BaPbZrNbO6 (P4/nmm)

This crystal was modelled from BaSrZrNbO6 (F-43m) by replacing Sr by Pb, then rearranging the Pb and Ba atoms into a pattern of space group P4/nmm.

We optimised the atoms and lattice with plane-wave PBEsol in Quantum ESPRESSO, keeping the symmetry. For comparison we relaxed it with the machine-learned potential MACE-MPA-0.

Computing times, on virtual CPUs of a shared server
Method | k-points | One run
PBEsol (Quantum ESPRESSO) | 5×5×4 | 2.4 min on 8 CPUs
MACE-MPA-0 | n/a | under 1 s on 1 CPU
One run is the wall time to compute the 20-atom cell from scratch, at fixed geometry with those k-points, plus any analysis of its bands, orbitals and charges, which differs between methods.

The density of states is a broadened average over interpolated bands, and can be 20% or more from the value at the Fermi level itself. The k-mesh alone can make changes of about 3% in the density of states, so its trend here is hardly resolved.

Property | PBEsol | MACE-MPA-0
Formation energy (eV/atom) | −2.720 | −2.723
Volume per atom (Å³) | 13.89 | 14.64
Density of states within 0.4 eV of E_F (states/eV per atom) | 0.28 | n/a

It has no band gap in PBEsol, and the states at the Fermi level are mainly Nb d and Zr d.

At 0 K, MACE-MPA-0 finds it unstable, with imaginary vibration at the zone centre (down to 59i cm⁻¹). In PBEsol another ordering, of space group F-43m, lies 3 meV/atom lower.

The crystal is tetragonal (P4/nmm). Its primitive cell in POSCAR format:
BaPbZrNbO6
1.0
4.1104 -2.9065 2.9065
-4.1104 -2.9065 2.9065
0 -5.8141 -5.8141
O Pb Ba Zr Nb
12 2 2 2 2
Direct
0.7451 0.7451 0.4982
0.2451 0.2451 0.0018
0.2549 0.2549 0.4982
0.7549 0.7549 0.0018
0.2549 0.7451 0.4982
0.7549 0.2451 0.0018
0.7451 0.2549 0.4982
0.2451 0.7549 0.0018
0 0 0.2426
0.5 0.5 0.7475
0 0 0.7525
0.5 0.5 0.2574
0 0.5 0.25
0.5 0 0.25
0.5 0 0.75
0 0.5 0.75
0 0 0.4951
0.5 0.5 0.0049
0 0 0.9994
0.5 0.5 0.5006